Relaxed structures: GeSi4

In GeSi4, one Ge atom in 6 (site 2 of 2) was replaced by In or Bi. All runs used one cell of 30 atoms, in which the atoms and the lattice relaxed.

In substituting for Ge (site 2 of 2) in GeSi4 (Cm), 1 in 6, relaxed in PBE (GPAW):
30
Lattice="-5.8724 -3.1983 5.6855 5.8724 -3.1983 5.6855 0 9.6181 0.0143" pbc="T T T"
Si 0.003 4.051 2.247
Si -0.024 1.672 2.328
Si -1.957 4.888 3.27
Si 1.956 4.828 3.381
Si -1.957 7.247 3.4
Si 1.94 7.212 3.447
Si -3.913 -1.619 4.538
Si -0.002 -1.619 4.538
Si 3.915 -1.594 4.502
Si -3.907 0.759 4.531
Si -0.008 0.759 4.531
Si 3.915 0.783 4.577
Si -1.957 1.423 5.698
Si -5.847 1.55 5.669
Si 1.932 1.55 5.669
In -1.957 3.989 5.658
Ge 1.962 3.998 5.681
Ge 3.915 -2.36 6.808
Ge -3.928 -2.351 6.866
Ge 0.013 -2.351 6.866
Si 3.915 4.831 6.852
Si -3.998 4.852 6.939
Si 0.083 4.852 6.939
Si 1.955 0.853 7.932
Si 1.982 -1.526 8.014
Si -1.957 0.793 7.977
Si -1.957 -1.575 8.053
Si 0.002 1.63 9.067
Si 0.017 4.013 9.132
Ge -0.005 0.8 11.367

Bi substituting for Ge (site 2 of 2) in GeSi4 (Cm), 1 in 6, relaxed in PBE (GPAW):
30
Lattice="-5.898 -3.2179 5.6821 5.898 -3.2179 5.6821 0 9.6347 -0.0097" pbc="T T T"
Si 0.022 4.036 2.233
Si -0.024 1.663 2.316
Si -1.966 4.937 3.142
Si 1.966 4.831 3.364
Si 1.962 7.207 3.437
Si -1.966 7.277 3.38
Si -3.935 -1.625 4.52
Si 0.003 -1.625 4.52
Si 3.932 -1.601 4.504
Si -3.953 0.746 4.511
Si 0.021 0.746 4.511
Si 3.932 0.77 4.565
Si -1.966 1.29 5.681
Si 1.954 1.538 5.657
Bi -1.966 3.979 5.657
Ge 1.998 3.979 5.654
Ge 5.866 3.979 5.654
Ge 3.932 -2.384 6.805
Si 3.932 4.823 6.826
Ge -3.941 -2.346 6.855
Ge 0.009 -2.346 6.855
Si -4.113 4.879 6.95
Si 0.181 4.879 6.95
Si 1.944 0.818 7.915
Si -1.966 -1.595 8.043
Si 1.99 -1.555 7.998
Si -1.966 0.767 7.988
Si 0 1.613 9.046
Si 0.004 3.989 9.119
Si 0.012 -1.68 11.339
